Relaxed structures: CdPb2S3

Biaxial strain was applied to CdPb2S3 in the (001) plane. Positive strain is tensile. Indices refer to the conventional cell of the ordered crystal (Immm). On the cubic axes of the simpler crystal in which Cd and Pb aren't told apart, (001) is of the type {110}. The atoms and the rest of the lattice relaxed, so that the only stress is the imposed one.

CdPb2S3 (Immm), relaxed in WC (SIESTA):
{"group": "Immm", "cell": {"a": 4.045, "b": 5.843, "c": 12.202}, "sites": [["Cd", "2a", 0, 0, 0], ["Pb", "4i", 0, 0, 0.3323], ["S", "2d", 0, 0.5, 0], ["S", "4j", 0, 0.5, 0.3524]]}

CdPb2S3 (Immm), -1.6% biaxial strain in the (001) plane, relaxed in r2SCAN (our DFT code):
{"group": "Immm", "cell": {"a": 3.99, "b": 5.8, "c": 12.478}, "sites": [["Cd", "2a", 0, 0, 0], ["Pb", "4i", 0, 0, 0.3339], ["S", "2d", 0, 0.5, 0], ["S", "4j", 0, 0.5, 0.3522]]}

CdPb2S3 (Immm), -1.6% biaxial strain in the (001) plane, relaxed in PBEsol (our DFT code):
{"group": "Immm", "cell": {"a": 3.954, "b": 5.733, "c": 12.303}, "sites": [["Cd", "2a", 0, 0, 0], ["Pb", "4i", 0, 0, 0.333], ["S", "2d", 0, 0.5, 0], ["S", "4j", 0, 0.5, 0.3521]]}

CdPb2S3 (Immm), -1.6% biaxial strain in the (001) plane, relaxed in WC (SIESTA):
{"group": "Immm", "cell": {"a": 3.98, "b": 5.75, "c": 12.361}, "sites": [["Cd", "2a", 0, 0, 0], ["Pb", "4i", 0, 0, 0.3323], ["S", "2d", 0, 0.5, 0], ["S", "4j", 0, 0.5, 0.3525]]}

CdPb2S3 (Immm), -0.8% biaxial strain in the (001) plane, relaxed in r2SCAN (our DFT code):
{"group": "Immm", "cell": {"a": 4.023, "b": 5.847, "c": 12.395}, "sites": [["Cd", "2a", 0, 0, 0], ["Pb", "4i", 0, 0, 0.3339], ["S", "2d", 0, 0.5, 0], ["S", "4j", 0, 0.5, 0.3521]]}

CdPb2S3 (Immm), -0.8% biaxial strain in the (001) plane, relaxed in PBEsol (our DFT code):
{"group": "Immm", "cell": {"a": 3.987, "b": 5.78, "c": 12.22}, "sites": [["Cd", "2a", 0, 0, 0], ["Pb", "4i", 0, 0, 0.333], ["S", "2d", 0, 0.5, 0], ["S", "4j", 0, 0.5, 0.3521]]}

CdPb2S3 (Immm), -0.8% biaxial strain in the (001) plane, relaxed in WC (SIESTA):
{"group": "Immm", "cell": {"a": 4.013, "b": 5.796, "c": 12.279}, "sites": [["Cd", "2a", 0, 0, 0], ["Pb", "4i", 0, 0, 0.3323], ["S", "2d", 0, 0.5, 0], ["S", "4j", 0, 0.5, 0.3525]]}

CdPb2S3 (Immm), +0.8% biaxial strain in the (001) plane, relaxed in r2SCAN (our DFT code):
{"group": "Immm", "cell": {"a": 4.088, "b": 5.941, "c": 12.24}, "sites": [["Cd", "2a", 0, 0, 0], ["Pb", "4i", 0, 0, 0.3338], ["S", "2d", 0, 0.5, 0], ["S", "4j", 0, 0.5, 0.3519]]}

CdPb2S3 (Immm), +0.8% biaxial strain in the (001) plane, relaxed in PBEsol (our DFT code):
{"group": "Immm", "cell": {"a": 4.051, "b": 5.873, "c": 12.064}, "sites": [["Cd", "2a", 0, 0, 0], ["Pb", "4i", 0, 0, 0.333], ["S", "2d", 0, 0.5, 0], ["S", "4j", 0, 0.5, 0.352]]}

CdPb2S3 (Immm), +0.8% biaxial strain in the (001) plane, relaxed in WC (SIESTA):
{"group": "Immm", "cell": {"a": 4.077, "b": 5.89, "c": 12.125}, "sites": [["Cd", "2a", 0, 0, 0], ["Pb", "4i", 0, 0, 0.3323], ["S", "2d", 0, 0.5, 0], ["S", "4j", 0, 0.5, 0.3523]]}

CdPb2S3 (Immm), +1.6% biaxial strain in the (001) plane, relaxed in r2SCAN (our DFT code):
{"group": "Immm", "cell": {"a": 4.12, "b": 5.988, "c": 12.166}, "sites": [["Cd", "2a", 0, 0, 0], ["Pb", "4i", 0, 0, 0.3338], ["S", "2d", 0, 0.5, 0], ["S", "4j", 0, 0.5, 0.3518]]}

CdPb2S3 (Immm), +1.6% biaxial strain in the (001) plane, relaxed in PBEsol (our DFT code):
{"group": "Immm", "cell": {"a": 4.083, "b": 5.92, "c": 11.99}, "sites": [["Cd", "2a", 0, 0, 0], ["Pb", "4i", 0, 0, 0.333], ["S", "2d", 0, 0.5, 0], ["S", "4j", 0, 0.5, 0.3519]]}

CdPb2S3 (Immm), +1.6% biaxial strain in the (001) plane, relaxed in WC (SIESTA):
{"group": "Immm", "cell": {"a": 4.11, "b": 5.937, "c": 12.052}, "sites": [["Cd", "2a", 0, 0, 0], ["Pb", "4i", 0, 0, 0.3323], ["S", "2d", 0, 0.5, 0], ["S", "4j", 0, 0.5, 0.3522]]}

CdPb2S3 (Immm), +1.6% biaxial strain in the (001) plane, other dimensions held, relaxed in r2SCAN (our DFT code):
{"group": "Immm", "cell": {"a": 4.12, "b": 5.988, "c": 12.315}, "sites": [["Cd", "2a", 0, 0, 0], ["Pb", "4i", 0, 0, 0.3343], ["S", "2d", 0, 0.5, 0], ["S", "4j", 0, 0.5, 0.3521]]}

CdPb2S3 (Immm), +1.6% biaxial strain in the (001) plane, other dimensions held, relaxed in PBEsol (our DFT code):
{"group": "Immm", "cell": {"a": 4.083, "b": 5.92, "c": 12.141}, "sites": [["Cd", "2a", 0, 0, 0], ["Pb", "4i", 0, 0, 0.3335], ["S", "2d", 0, 0.5, 0], ["S", "4j", 0, 0.5, 0.3521]]}

CdPb2S3 (Immm), +1.6% biaxial strain in the (001) plane, other dimensions held, relaxed in WC (SIESTA):
{"group": "Immm", "cell": {"a": 4.11, "b": 5.937, "c": 12.201}, "sites": [["Cd", "2a", 0, 0, 0], ["Pb", "4i", 0, 0, 0.3327], ["S", "2d", 0, 0.5, 0], ["S", "4j", 0, 0.5, 0.3524]]}
